Tetragonal Sc4NbV3Si4 from first principles

Sc4NbV3Si4 was modelled from ScNbSi (P4/nmm) by replacing 75% of the Nb by V in an ordered pattern.

How was it computed?
Our DFT code relaxed the cell in r2SCAN, with our DFT code's soft PAW datasets, plane waves to 500 eV, Gaussian smearing of 0.1 eV. That geometry also served for PBEsol+SOC (VASP). A copy was also relaxed with PBEsol (our DFT code) and the machine-learned potential MACE-MPA-0.

Computing times, on virtual CPUs of a shared AMD EPYC server
Method | k-points | One run
r2SCAN (our DFT code) | 6×6×6 | 2.7 min on 1 CPU
PBEsol (our DFT code) | 6×6×6 | 86 s on 1 CPU
PBEsol+SOC (VASP) | 6×6×6 | not given
MACE-MPA-0 | n/a | under 1 s on 1 CPU
One run is the wall time to compute the 12-atom cell from scratch, at fixed geometry with those k-points, plus any analysis of its bands, orbitals and charges, which differs between methods.

r2SCAN tends to overstate a metal's moments. The density of states is a broadened average over interpolated bands, and can be 20% or more from the value at the Fermi level itself. The spins were started parallel, and another order may lie lower. A review of the runs doubts the spin moment per atom from PBEsol+SOC (VASP), as the run may have ended in a false, metastable or unconverged electronic or spin state.

Where are the atoms?
Tetragonal, I-42m (No. 121), with a = 5.321 Å, c = 14.488 Å
Si 8i (0.257, 0.257, 0.3768)
Sc 8i (0.253, 0.253, 0.1762)
V 4c (0, 1/2, 0), 2a (0, 0, 0)
Nb 2b (0, 0, 1/2)

What is known of its stability?
At 0 K, r2SCAN finds no imaginary vibration at the zone centre, though PBEsol finds it unstable against strain.

What does the calculation predict?
Formation energy (eV/atom): r2SCAN gives −0.694, PBEsol gives −0.671, MACE-MPA-0 gives −0.637
Spin moment per atom (μB): r2SCAN gives 0.20, PBEsol gives 0.10, PBEsol+SOC gives 0.02
Volume per atom (Å³): r2SCAN gives 17.09, PBEsol gives 16.60, MACE-MPA-0 gives 17.17
Density of states within 0.4 eV of E_F (states/eV per atom): r2SCAN gives 0.61, PBEsol gives 0.83, PBEsol+SOC gives 0.86

It has no band gap in r2SCAN, and the states at the Fermi level are mainly Sc d and V d.